Computed properties of BaSrZn2N2F2 (P21/m)

This crystal was modelled from BaZnPF (P4/nmm) by replacing P by N, then making a 2 + 2 superlattice of Ba and Sr (100) planes.

How was it computed?
PBE: plane-wave DFT (Quantum ESPRESSO), gave the structure
HSE06@PBE: hybrid DFT (GPAW), at the PBE geometry
revPBE+D3(BJ)+U: plane-wave DFT (VASP; U = 7.5 eV on Zn d), at the PBE geometry

Computing times, on virtual CPUs of a shared server
Method | k-points | One run
PBE (Quantum ESPRESSO) | 6×3×3 | 2.1 min on 8 CPUs
revPBE+D3(BJ)+U (VASP) | 6×3×3 | not given
mBJ (VASP) | 6×3×3 | not given
HSE06@PBE (GPAW) | 4×2×2 | not given
One run is the wall time to compute the 16-atom cell from scratch, at fixed geometry with those k-points, plus any analysis of its bands, orbitals and charges, which differs between methods.

Where are the atoms?
The crystal is monoclinic (P21/m). Its primitive cell in extended XYZ format, in Å:
16
Lattice="-3.7796 0 0 0 0.0824 -7.5734 0 -8.7619 0.0958" pbc="T T T"
F -1.89 -4.212 -5.569
F -1.89 -4.468 -1.911
F 0 -4.191 -7.46
F 0 -4.447 -3.802
N -1.89 -1.061 -0.007
N -1.89 -1.094 -3.825
N 0 -7.565 -5.546
N 0 -7.68 -1.791
Zn -1.89 0.021 -5.661
Zn -1.89 -8.705 -1.842
Zn 0 0.046 -7.529
Zn 0 -8.68 -3.71
Sr 0 -2.71 -5.564
Sr -1.89 -5.949 -3.807
Ba 0 -2.665 -1.871
Ba -1.89 -5.994 -7.5

What is known of its stability?
At 0 K, the machine-learned potential PET-MAD-S 1.6 finds no imaginary vibration in a supercell of 32 atoms.

What does the calculation predict?
Band gap (eV): PBE gives 1.35, HSE06@PBE gives 2.38, revPBE+D3(BJ)+U gives 1.72
Formation energy (eV/atom): PBE gives −1.482
Volume per atom (Å³): PBE gives 15.67

In PBE the gap is direct in this ordered cell; the valence edge is mainly N p.